Relaxed structures: Cu2GeSTe2

A uniaxial stress strained Cu2GeSTe2 along [001]. Positive strain is tensile. Indices refer to the conventional cell of the ordered crystal (Imm2). The atoms and the rest of the lattice relaxed, so that the only stress is the imposed one.

Cu2GeSTe2 (Imm2), relaxed in BEEF-vdW (VASP):
{"group": "Imm2", "cell": {"a": 4.246, "b": 12.509, "c": 5.694}, "sites": [["Cu", "4d", 0, 0.3499, 0.0011], ["Ge", "2a", 0, 0, 0.0424], ["S", "2b", 0, 0.5, 0.7653], ["Te", "4d", 0, 0.1707, 0.7605]]}

Cu2GeSTe2 (Imm2), relaxed in r2SCAN+D3(BJ)-ATM+SOC (our DFT code):
{"group": "Imm2", "cell": {"a": 4.172, "b": 12.201, "c": 5.53}, "sites": [["Cu", "4d", 0, 0.3496, 0.9986], ["Ge", "2a", 0, 0, 0.9556], ["S", "2b", 0, 0.5, 0.2343], ["Te", "4d", 0, 0.1705, 0.241]]}

Cu2GeSTe2 (Imm2), relaxed in WC (SIESTA):
{"group": "Imm2", "cell": {"a": 4.211, "b": 12.282, "c": 5.527}, "sites": [["Cu", "4d", 0, 0.3518, 0.001], ["Ge", "2a", 0, 0, 0.0464], ["S", "2b", 0, 0.5, 0.7675], ["Te", "4d", 0, 0.172, 0.7575]]}

Cu2GeSTe2 (Imm2), -1.5% uniaxial strain along [001], relaxed in r2SCAN (our DFT code):
{"group": "Imm2", "cell": {"a": 4.212, "b": 12.296, "c": 5.484}, "sites": [["Cu", "4d", 0, 0.3492, 0.0015], ["Ge", "2a", 0, 0, 0.045], ["S", "2b", 0, 0.5, 0.7659], ["Te", "4d", 0, 0.1701, 0.7585]]}

Cu2GeSTe2 (Imm2), -1.5% uniaxial strain along [001], relaxed in PBEsol (our DFT code):
{"group": "Imm2", "cell": {"a": 4.195, "b": 12.22, "c": 5.408}, "sites": [["Cu", "4d", 0, 0.3495, 0.0013], ["Ge", "2a", 0, 0, 0.0472], ["S", "2b", 0, 0.5, 0.7688], ["Te", "4d", 0, 0.1715, 0.7561]]}

Cu2GeSTe2 (Imm2), -1.5% uniaxial strain along [001], relaxed in HSE06 (our DFT code):
{"group": "Imm2", "cell": {"a": 4.117, "b": 12.392, "c": 5.619}, "sites": [["Cu", "4d", 0, 0.3512, 0.0021], ["Ge", "2a", 0, 0, 0.0308], ["S", "2b", 0, 0.5, 0.761], ["Te", "4d", 0, 0.1702, 0.7674]]}

Cu2GeSTe2 (Imm2), +1.5% uniaxial strain along [001], relaxed in r2SCAN (our DFT code):
{"group": "Imm2", "cell": {"a": 4.152, "b": 12.206, "c": 5.651}, "sites": [["Cu", "4d", 0, 0.3495, 0.001], ["Ge", "2a", 0, 0, 0.042], ["S", "2b", 0, 0.5, 0.7664], ["Te", "4d", 0, 0.1705, 0.7603]]}

Cu2GeSTe2 (Imm2), +1.5% uniaxial strain along [001], relaxed in PBEsol (our DFT code):
{"group": "Imm2", "cell": {"a": 4.135, "b": 12.129, "c": 5.573}, "sites": [["Cu", "4d", 0, 0.3497, 0.9993], ["Ge", "2a", 0, 0, 0.9559], ["S", "2b", 0, 0.5, 0.2306], ["Te", "4d", 0, 0.1718, 0.242]]}

Cu2GeSTe2 (Imm2), +1.5% uniaxial strain along [001], relaxed in HSE06 (our DFT code):
{"group": "Imm2", "cell": {"a": 4.058, "b": 12.286, "c": 5.79}, "sites": [["Cu", "4d", 0, 0.3516, 0.0016], ["Ge", "2a", 0, 0, 0.0295], ["S", "2b", 0, 0.5, 0.7599], ["Te", "4d", 0, 0.1704, 0.7691]]}

Cu2GeSTe2 (Imm2), +3% uniaxial strain along [001], relaxed in r2SCAN (our DFT code):
{"group": "Imm2", "cell": {"a": 4.123, "b": 12.163, "c": 5.734}, "sites": [["Cu", "4d", 0, 0.3496, 0.0008], ["Ge", "2a", 0, 0, 0.0405], ["S", "2b", 0, 0.5, 0.7665], ["Te", "4d", 0, 0.1706, 0.7612]]}

Cu2GeSTe2 (Imm2), +3% uniaxial strain along [001], relaxed in PBEsol (our DFT code):
{"group": "Imm2", "cell": {"a": 4.105, "b": 12.085, "c": 5.655}, "sites": [["Cu", "4d", 0, 0.3499, 0.0005], ["Ge", "2a", 0, 0, 0.0427], ["S", "2b", 0, 0.5, 0.7697], ["Te", "4d", 0, 0.1719, 0.7588]]}

Cu2GeSTe2 (Imm2), +3% uniaxial strain along [001], relaxed in BEEF-vdW (VASP):
{"group": "Imm2", "cell": {"a": 4.187, "b": 12.417, "c": 5.865}, "sites": [["Cu", "4d", 0, 0.3502, 0.0008], ["Ge", "2a", 0, 0, 0.0397], ["S", "2b", 0, 0.5, 0.7654], ["Te", "4d", 0, 0.171, 0.7621]]}

Cu2GeSTe2 (Imm2), +3% uniaxial strain along [001], relaxed in r2SCAN+D3(BJ)-ATM+SOC (our DFT code):
{"group": "Imm2", "cell": {"a": 4.112, "b": 12.114, "c": 5.695}, "sites": [["Cu", "4d", 0, 0.35, 0.999], ["Ge", "2a", 0, 0, 0.9588], ["S", "2b", 0, 0.5, 0.2339], ["Te", "4d", 0, 0.1709, 0.2392]]}

Cu2GeSTe2 (Imm2), +3% uniaxial strain along [001], relaxed in HSE06 (our DFT code):
{"group": "Imm2", "cell": {"a": 4.031, "b": 12.236, "c": 5.876}, "sites": [["Cu", "4d", 0, 0.3518, 0.0014], ["Ge", "2a", 0, 0, 0.0292], ["S", "2b", 0, 0.5, 0.7594], ["Te", "4d", 0, 0.1705, 0.7697]]}

Cu2GeSTe2 (Imm2), +3% uniaxial strain along [001], relaxed in WC (SIESTA):
{"group": "Imm2", "cell": {"a": 4.15, "b": 12.197, "c": 5.69}, "sites": [["Cu", "4d", 0, 0.3522, 0.0005], ["Ge", "2a", 0, 0, 0.0432], ["S", "2b", 0, 0.5, 0.7679], ["Te", "4d", 0, 0.1724, 0.7594]]}

Cu2GeSTe2 (Imm2), +3% uniaxial strain along [001], other dimensions held, relaxed in r2SCAN (our DFT code):
{"group": "Imm2", "cell": {"a": 4.182, "b": 12.251, "c": 5.734}, "sites": [["Cu", "4d", 0, 0.3493, 0.0011], ["Ge", "2a", 0, 0, 0.0415], ["S", "2b", 0, 0.5, 0.7667], ["Te", "4d", 0, 0.1703, 0.7602]]}

Cu2GeSTe2 (Imm2), +3% uniaxial strain along [001], other dimensions held, relaxed in PBEsol (our DFT code):
{"group": "Imm2", "cell": {"a": 4.165, "b": 12.174, "c": 5.655}, "sites": [["Cu", "4d", 0, 0.3495, 0.9993], ["Ge", "2a", 0, 0, 0.9562], ["S", "2b", 0, 0.5, 0.2298], ["Te", "4d", 0, 0.1716, 0.2423]]}

Cu2GeSTe2 (Imm2), +3% uniaxial strain along [001], other dimensions held, relaxed in HSE06 (our DFT code):
{"group": "Imm2", "cell": {"a": 4.086, "b": 12.338, "c": 5.876}, "sites": [["Cu", "4d", 0, 0.3515, 0.0021], ["Ge", "2a", 0, 0, 0.0292], ["S", "2b", 0, 0.5, 0.7591], ["Te", "4d", 0, 0.17, 0.7693]]}
